Relaxed structures: InGaO3

A uniaxial stress strained InGaO3 along [001]. Positive strain is tensile. Indices refer to the conventional cell of the ordered crystal (Cm). The atoms and the rest of the lattice relaxed, so that the only stress is the imposed one.

InGaO3 (Cm), +1% uniaxial strain along [001], relaxed in PBEsol (Quantum ESPRESSO):
{"group": "Cm", "cell": {"a": 12.099, "b": 3.173, "c": 6.472, "beta": 106.24}, "sites": [["Ga", "2a", 0.1044, 0, 0.8111], ["Ga", "2a", 0.3492, 0, 0.6848], ["In", "2a", 0.1507, 0.5, 0.3375], ["In", "2a", 0.3678, 0.5, 0.1729], ["O", "2a", 0.019, 0.5, 0.7681], ["O", "2a", 0.1698, 0, 0.5756], ["O", "2a", 0.1942, 0, 0.1064], ["O", "2a", 0.3315, 0.5, 0.8488], ["O", "2a", 0.334, 0.5, 0.4691], ["O", "2a", 0.4792, 0, 0.2257]]}

InGaO3 (Cm), +2% uniaxial strain along [001], relaxed in PBEsol (Quantum ESPRESSO):
{"group": "Cm", "cell": {"a": 12.02, "b": 3.17, "c": 6.536, "beta": 106.41}, "sites": [["Ga", "2a", 0.106, 0, 0.8128], ["Ga", "2a", 0.3495, 0, 0.685], ["In", "2a", 0.1503, 0.5, 0.3409], ["In", "2a", 0.3651, 0.5, 0.1704], ["O", "2a", 0.0201, 0.5, 0.7698], ["O", "2a", 0.1691, 0, 0.5756], ["O", "2a", 0.1963, 0, 0.1065], ["O", "2a", 0.3311, 0.5, 0.8478], ["O", "2a", 0.3344, 0.5, 0.4692], ["O", "2a", 0.4782, 0, 0.2219]]}

InGaO3 (Cm), +3% uniaxial strain along [001], relaxed in PBEsol (Quantum ESPRESSO):
{"group": "Cm", "cell": {"a": 11.947, "b": 3.167, "c": 6.6, "beta": 106.57}, "sites": [["Ga", "2a", 0.1074, 0, 0.8142], ["Ga", "2a", 0.3497, 0, 0.6852], ["In", "2a", 0.1498, 0.5, 0.3442], ["In", "2a", 0.3627, 0.5, 0.1682], ["O", "2a", 0.0211, 0.5, 0.771], ["O", "2a", 0.1684, 0, 0.5759], ["O", "2a", 0.1981, 0, 0.1061], ["O", "2a", 0.3308, 0.5, 0.847], ["O", "2a", 0.3347, 0.5, 0.4691], ["O", "2a", 0.4773, 0, 0.219]]}

InGaO3 (Cm), +3% uniaxial strain along [001], other dimensions held, relaxed in PBEsol (Quantum ESPRESSO):
{"group": "Cm", "cell": {"a": 12.218, "b": 3.176, "c": 6.6, "beta": 106.5}, "sites": [["Ga", "2a", 0.1046, 0, 0.8108], ["Ga", "2a", 0.3494, 0, 0.6849], ["In", "2a", 0.1498, 0.5, 0.3409], ["In", "2a", 0.3656, 0.5, 0.1711], ["O", "2a", 0.0194, 0.5, 0.7659], ["O", "2a", 0.1705, 0, 0.5783], ["O", "2a", 0.1947, 0, 0.1033], ["O", "2a", 0.3316, 0.5, 0.4663], ["O", "2a", 0.3359, 0.5, 0.8498], ["O", "2a", 0.4785, 0, 0.2289]]}
